Relaxed structures: InGa2P3

One point defect at a time was put into InGa2P3: Ga vacancy (site 1 of 2); In vacancy; H interstitial. The perfect cell has 24 atoms. Its lattice was held, and the atoms relaxed.

InGa2P3 (P-4m2), relaxed in r2SCAN+D4:
{"group": "P-4m2", "cell": {"a": 3.937, "c": 16.844}, "sites": [["Ga", "2g", 0, 0.5, 0.0788], ["Ga", "2g", 0, 0.5, 0.7635], ["In", "2g", 0, 0.5, 0.4077], ["P", "1b", 0.5, 0.5, 0], ["P", "1d", 0, 0, 0.5], ["P", "2e", 0, 0, 0.1576], ["P", "2f", 0.5, 0.5, 0.3146]]}

A neutral Ga vacancy (site 1 of 2) in InGa2P3 (P-4m2), 24-atom cell, relaxed in r2SCAN:
23
Lattice="-3.9515 3.9515 0 -3.9515 -3.9515 0 0 3.9515 16.9046" pbc="T T T"
Ga -3.951 -1.976 1.251
Ga -3.951 1.976 1.251
P -5.927 1.986 2.628
P -1.976 1.965 2.628
Ga -5.927 0 3.956
Ga -1.976 0 3.981
P -3.957 0 5.304
P -3.946 3.951 5.304
In -3.951 -1.976 6.896
In -3.951 1.976 6.896
P -5.927 1.975 8.464
P -1.976 1.976 8.464
In -5.927 3.951 10.047
In -1.976 3.951 10.053
P -3.945 0 11.626
P -3.958 3.951 11.626
Ga -3.951 1.976 12.994
Ga -3.951 5.927 12.994
P -5.927 1.925 14.312
P -1.976 2.026 14.312
Ga -5.927 3.951 15.479
P -7.829 3.951 16.861
P -4.026 3.951 16.861

A neutral Ga vacancy (site 1 of 2) in InGa2P3 (P-4m2), 24-atom cell, relaxed in PBEsol:
23
Lattice="-3.9404 3.9404 0 -3.9404 -3.9404 0 0 3.9404 16.8364" pbc="T T T"
Ga -3.94 -1.97 1.198
Ga -3.94 1.97 1.198
P -5.911 1.967 2.581
P -1.97 1.973 2.581
Ga -5.911 0 3.928
Ga -1.97 0 3.929
P -3.94 0 5.273
P -3.941 3.94 5.273
In -3.94 -1.97 6.868
In -3.94 1.97 6.868
P -5.911 1.962 8.443
P -1.97 1.979 8.443
In -5.911 3.94 10.014
In -1.97 3.94 10.047
P -3.922 0 11.614
P -3.959 3.94 11.614
Ga -3.94 1.97 12.986
Ga -3.94 5.911 12.986
P -5.911 1.873 14.322
P -1.97 2.067 14.322
Ga -5.911 3.94 15.438
P -3.945 0 16.718
P -3.936 3.94 16.718

A neutral Ga vacancy (site 1 of 2) in InGa2P3 (P-4m2), 24-atom cell, relaxed in r2SCAN+D4:
23
Lattice="-3.9366 3.9366 0 -3.9366 -3.9366 0 0 3.9366 16.8442" pbc="T T T"
Ga -3.937 -1.968 1.227
Ga -3.937 1.968 1.227
P -5.905 1.973 2.603
P -1.968 1.964 2.603
Ga -5.905 0 3.935
Ga -1.968 0 3.949
P -3.94 0 5.277
P -3.934 3.937 5.277
In -3.937 -1.968 6.869
In -3.937 1.968 6.869
P -5.905 1.964 8.438
P -1.968 1.972 8.438
In -5.905 3.937 10.015
In -1.968 3.937 10.032
P -3.926 0 11.601
P -3.948 3.937 11.601
Ga -3.937 1.968 12.968
Ga -3.937 5.905 12.968
P -5.905 1.904 14.287
P -1.968 2.032 14.287
Ga -5.905 3.937 15.441
P -7.835 3.937 16.773
P -3.975 3.937 16.773

A neutral In vacancy in InGa2P3 (P-4m2), 24-atom cell, spin-polarized, relaxed in r2SCAN:
23
Lattice="-3.9515 3.9515 0 -3.9515 -3.9515 0 0 3.9515 16.9046" pbc="T T T"
P -3.951 -0.001 0.014
P -3.951 3.953 0.014
Ga -3.951 -1.976 1.368
Ga -3.951 1.976 1.365
P -5.922 1.976 2.703
P -1.981 1.976 2.703
Ga -5.927 0 4.083
Ga -1.976 0 4.083
P -3.951 -0.038 5.38
P -3.951 3.989 5.38
In -3.951 1.976 6.982
P -6.125 1.976 8.36
P -1.778 1.976 8.36
In -5.927 3.951 9.915
In -1.976 3.951 9.915
P -3.951 0.016 11.547
P -3.951 3.935 11.547
Ga -3.951 1.976 12.879
Ga -3.951 5.927 12.857
P -5.932 1.976 14.228
P -1.971 1.976 14.228
Ga -5.927 3.951 15.571
Ga -1.976 3.951 15.571

A neutral In vacancy in InGa2P3 (P-4m2), 24-atom cell, spin-polarized, relaxed in PBEsol (doubtful):
23
Lattice="-3.9404 3.9404 0 -3.9404 -3.9404 0 0 3.9404 16.8364" pbc="T T T"
P -3.94 -0.004 0.025
P -3.94 3.944 0.025
Ga -3.94 -1.97 1.388
Ga -3.94 1.97 1.374
P -5.901 1.97 2.72
P -1.98 1.97 2.72
Ga -5.911 0 4.107
Ga -1.97 0 4.107
P -3.94 -0.105 5.419
P -3.94 4.046 5.419
In -3.94 1.97 6.987
P -6.212 1.97 8.25
P -1.669 1.97 8.25
In -5.911 3.94 9.835
In -1.97 3.94 9.835
P -3.94 0.018 11.469
P -3.94 3.922 11.469
Ga -3.94 1.97 12.811
Ga -3.94 5.911 12.782
P -5.917 1.97 14.163
P -1.964 1.97 14.163
Ga -5.911 3.94 15.508
Ga -1.97 3.94 15.508

A neutral In vacancy in InGa2P3 (P-4m2), 24-atom cell, spin-polarized, relaxed in r2SCAN+D4:
23
Lattice="-3.9366 3.9366 0 -3.9366 -3.9366 0 0 3.9366 16.8442" pbc="T T T"
P -3.937 -0.002 0.019
P -3.937 3.939 0.019
Ga -3.937 -1.968 1.375
Ga -3.937 1.968 1.366
P -5.897 1.968 2.704
P -1.976 1.968 2.704
Ga -5.905 0 4.087
Ga -1.968 0 4.087
P -3.937 -0.078 5.39
P -3.937 4.015 5.39
In -3.937 1.968 6.941
P -6.13 1.968 8.299
P -1.744 1.968 8.299
In -5.905 3.937 9.863
In -1.968 3.937 9.863
P -3.937 0.018 11.494
P -3.937 3.919 11.494
Ga -3.937 1.968 12.83
Ga -3.937 5.905 12.804
P -5.91 1.968 14.175
P -1.963 1.968 14.175
Ga -5.905 3.937 15.518
Ga -1.968 3.937 15.518

A neutral H interstitial in InGa2P3 (P-4m2), 24-atom cell, relaxed in r2SCAN:
25
Lattice="-3.9515 3.9515 0 -3.9515 -3.9515 0 0 3.9515 16.9046" pbc="T T T"
Ga -3.926 -2.01 1.307
Ga -3.941 1.941 1.307
P -5.909 1.931 2.643
P -1.958 1.937 2.615
Ga -1.958 -0.027 3.946
Ga -5.909 -0.063 3.959
P -3.924 -0.1 5.264
P -3.943 3.851 5.264
In -3.848 -2.1 6.826
In -4.019 1.852 6.826
H -1.958 3.543 7.391
P -1.958 2.319 8.219
P -5.909 2.064 8.468
In -5.909 4.116 9.984
In -1.958 4.065 10.111
P -3.909 -0.001 11.61
P -3.958 3.95 11.61
Ga -3.932 1.967 12.924
Ga -3.935 5.919 12.924
P -5.909 1.962 14.242
P -1.958 1.962 14.251
Ga -5.909 3.932 15.57
Ga -1.958 3.936 15.568
P -3.932 3.921 16.89
P -3.935 7.872 16.89

A neutral H interstitial in InGa2P3 (P-4m2), 24-atom cell, relaxed in PBEsol:
25
Lattice="-3.9404 3.9404 0 -3.9404 -3.9404 0 0 3.9404 16.8364" pbc="T T T"
Ga -3.914 -2.007 1.305
Ga -3.931 1.933 1.305
P -5.893 1.921 2.639
P -1.952 1.929 2.608
Ga -1.952 -0.029 3.936
Ga -5.893 -0.066 3.952
P -3.912 -0.116 5.253
P -3.933 3.825 5.253
In -3.837 -2.11 6.806
In -4.007 1.83 6.806
H -1.952 3.582 7.346
P -1.952 2.331 8.182
P -5.893 2.051 8.436
In -5.893 4.118 9.919
In -1.952 4.056 10.081
P -3.886 0.001 11.555
P -3.958 3.941 11.555
Ga -3.922 1.964 12.866
Ga -3.922 5.904 12.866
P -5.893 1.957 14.181
P -1.952 1.958 14.189
Ga -5.893 3.921 15.505
Ga -1.952 3.926 15.505
P -3.921 3.907 16.823
P -3.924 7.847 16.823

A neutral H interstitial in InGa2P3 (P-4m2), 24-atom cell, relaxed in r2SCAN+D4:
25
Lattice="-3.9366 3.9366 0 -3.9366 -3.9366 0 0 3.9366 16.8442" pbc="T T T"
Ga -3.911 -2.004 1.302
Ga -3.926 1.933 1.302
P -5.887 1.922 2.632
P -1.95 1.928 2.604
Ga -5.887 -0.064 3.944
Ga -1.95 -0.028 3.93
P -3.908 -0.106 5.244
P -3.929 3.831 5.244
In -3.832 -2.099 6.804
In -4.005 1.838 6.804
H -1.95 3.536 7.357
P -1.95 2.313 8.192
P -5.887 2.064 8.442
In -5.887 4.112 9.946
In -1.95 4.055 10.076
P -3.892 -0.001 11.569
P -3.945 3.935 11.569
Ga -3.918 1.96 12.879
Ga -3.919 5.896 12.879
P -5.887 1.954 14.192
P -1.95 1.955 14.201
Ga -5.887 3.917 15.515
Ga -1.95 3.921 15.514
P -3.917 3.905 16.83
P -3.92 7.842 16.83
